TlSnGaF6 (P3)

TlSnGaF6 was derived from InSnGaF6 (P3) by replacing In by Tl.

Our DFT code relaxed the cell in rVV10, with our DFT code's soft PAW datasets, plane waves to 420 eV, Gaussian smearing of 0.1 eV. That geometry also served for the hybrid HSE06 (our DFT code). A copy was also relaxed with r2SCAN+rVV10 (our DFT code).

Computing times, on virtual CPUs of a shared AMD EPYC server
Method | k-points | One run
rVV10 (our DFT code) | 6×6×6 | 34 s on 1 CPU
r2SCAN+rVV10 (our DFT code) | 6×6×6 | 29 s on 1 CPU
TASK (VASP) | 6×6×6 | not given
ωB97X (VASP) | 4×4×4 | not given
HSE06 (our DFT code) | 6×6×6 | 62 s on 4 CPUs
HSE06+BSE (VASP) | 7×7×7 | not given
One run is the wall time to compute the 9-atom cell from scratch, at fixed geometry with those k-points, plus any analysis of its bands, orbitals and charges, which differs between methods. The time of a method with +BSE in its name includes its semilocal bands and screening, but not the run whose gap it borrows.

Spin-orbit coupling is left out of the properties listed below, though the crystal holds Tl. The geometry comes from the rVV10 functional, which tends to make lattice constants too large, by up to about 3%.

The crystal is trigonal (P3). Its primitive cell in fractional coordinates:
a, b, c = 5.785, 5.785, 5.064 Å; α, β, γ = 90°, 90°, 120°
F 0.0054 0.4691 0.2443
F 0.5309 0.5363 0.2443
F 0.4637 0.9946 0.2443
F 0.1175 0.7651 0.6573
F 0.2349 0.3524 0.6573
F 0.6476 0.8825 0.6573
Ga 0.3333 0.6667 0.4545
Tl 0 0 0.0612
Sn 0.6667 0.3333 0.5549

Property | Method and value
Band gap (eV) | rVV10 gives 4.05, HSE06 gives 5.42, r2SCAN+rVV10 gives 4.70
Formation energy (eV/atom) | rVV10 gives −2.431, r2SCAN+rVV10 gives −2.547
Volume per atom (Å³) | rVV10 gives 16.30, r2SCAN+rVV10 gives 15.40
Bulk modulus (GPa) | rVV10 gives 22

In rVV10 the gap is indirect; the valence edge is mainly F p and Sn s; the conduction edge is mainly Sn p and Tl p. ωB97X typically makes a semiconductor's gap 4.2 eV too wide. The hybrid ωB97X in the program VASP disagrees on the band gap, giving 9.96 eV. Local-orbital LDA in the program SIESTA disagrees on the volume per atom, giving 14.15 Å³. Excitons were added by the Bethe-Salpeter equation (HSE06+BSE, in VASP), on PBEsol bands moved rigidly to the gap of HSE06. In tests, such excitons' binding energies lay up to 35% above those of published calculations. The ions are held still. In a polar crystal their screening weakens the real binding, at times severalfold if it is well under 1 eV. The equation's k-mesh and limited bands can put its refractive index 5% off, or 10% near the absorption edge. HSE06's gap is often 1 to 3 eV too narrow in a wide-gap crystal, and about 1 eV in a thin film, which puts the excitons too low by as much, and an index up to 15% too high. In HSE06+BSE, the lowest direct exciton's binding energy is 0.84 eV, the lowest bright exciton's energy is 4.64 eV and the mean refractive index at 589 nm is 1.91. The binding energy counts from the smallest direct gap, and that exciton is bright.

At 0 K, rVV10 finds no imaginary vibration at the zone centre, though r2SCAN+rVV10 finds it unstable, with imaginary vibration at the zone centre (down to 54i cm⁻¹).